Relaxed structures: ScAg2

Films of ScAg2 with (001) faces were cut to different thicknesses. Each has the bulk's composition, and bare surfaces. The in-plane lattice was held at the bulk's, and all atoms relaxed.

The (001) surface of ScAg2 (I4/mmm), 4.5 Å film, relaxed in PBE (VASP):
3
Lattice="3.568 0 0 0 3.568 0 0 0 15.9829" pbc="T T F"
Ag 0 0 6.433
Sc 1.784 1.784 7.991
Ag 0 0 9.55

The (001) surface of ScAg2 (I4/mmm), 9.0 Å film, relaxed in PBE (VASP):
6
Lattice="3.568 0 0 0 3.568 0 0 0 20.4675" pbc="T T F"
Ag 0 0 6.427
Sc 1.784 1.784 7.94
Ag 0 0 9.502
Ag 1.784 1.784 10.966
Sc 0 0 12.527
Ag 1.784 1.784 14.041

The (001) surface of ScAg2 (I4/mmm), 13.5 Å film, relaxed in PBE (VASP):
9
Lattice="3.568 0 0 0 3.568 0 0 0 24.9521" pbc="T T F"
Ag 0 0 6.442
Sc 1.784 1.784 7.973
Ag 0 0 9.488
Ag 1.784 1.784 10.963
Sc 0 0 12.476
Ag 1.784 1.784 13.99
Ag 0 0 15.464
Sc 1.784 1.784 16.979
Ag 0 0 18.51

The (001) surface of ScAg2 (I4/mmm), 17.9 Å film, relaxed in PBE (VASP):
12
Lattice="3.568 0 0 0 3.568 0 0 0 29.4368" pbc="T T F"
Ag 0 0 6.44
Sc 1.784 1.784 7.974
Ag 0 0 9.483
Ag 1.784 1.784 10.959
Sc 0 0 12.485
Ag 1.784 1.784 13.968
Ag 0 0 15.468
Sc 1.784 1.784 16.952
Ag 0 0 18.478
Ag 1.784 1.784 19.953
Sc 0 0 21.463
Ag 1.784 1.784 22.997
